Relaxed structures: TiRh3

Superlattices of TiRh3 and TiZn3 were built with (111) interfaces. Each has n planes of Rh and then n of Zn, and n was varied. Each stands free: its atoms and lattice relaxed, so the two kinds of layer share one in-plane lattice. The two pure crystals are given unstrained, in the same structure.

Ti2Zn3Rh3 (R-3m), 1 + 1 superlattice, relaxed in PBEsol (Quantum ESPRESSO):
{"group": "R-3m", "cell": {"a": 5.488, "c": 12.741}, "sites": [["Rh", "9d", 0, 0.5, 0.5], ["Ti", "3a", 0, 0, 0], ["Ti", "3b", 0, 0, 0.5], ["Zn", "9e", 0, 0.5, 0]]}

Ti2Zn3Rh3 (R-3m), 2 + 2 superlattice, relaxed in r2SCAN (VASP):
{"group": "R-3m", "cell": {"a": 5.486, "c": 26.293}, "sites": [["Rh", "18h", 0.0026, 0.5013, 0.6232], ["Ti", "6c", 0, 0, 0.1192], ["Ti", "6c", 0, 0, 0.3685], ["Zn", "18h", 0.0048, 0.5024, 0.8751]]}

Ti2Zn3Rh3 (R-3m), 2 + 2 superlattice, relaxed in PBEsol (Quantum ESPRESSO):
{"group": "R-3m", "cell": {"a": 5.446, "c": 26.122}, "sites": [["Rh", "18h", 0.0022, 0.5011, 0.1234], ["Ti", "6c", 0, 0, 0.1312], ["Ti", "6c", 0, 0, 0.3808], ["Zn", "18h", 0.0045, 0.5023, 0.375]]}

TiZn3 (Pm-3m), relaxed in r2SCAN (VASP):
{"group": "Pm-3m", "cell": {"a": 3.881}, "sites": [["Ti", "1a", 0, 0, 0], ["Zn", "3c", 0, 0.5, 0.5]]}
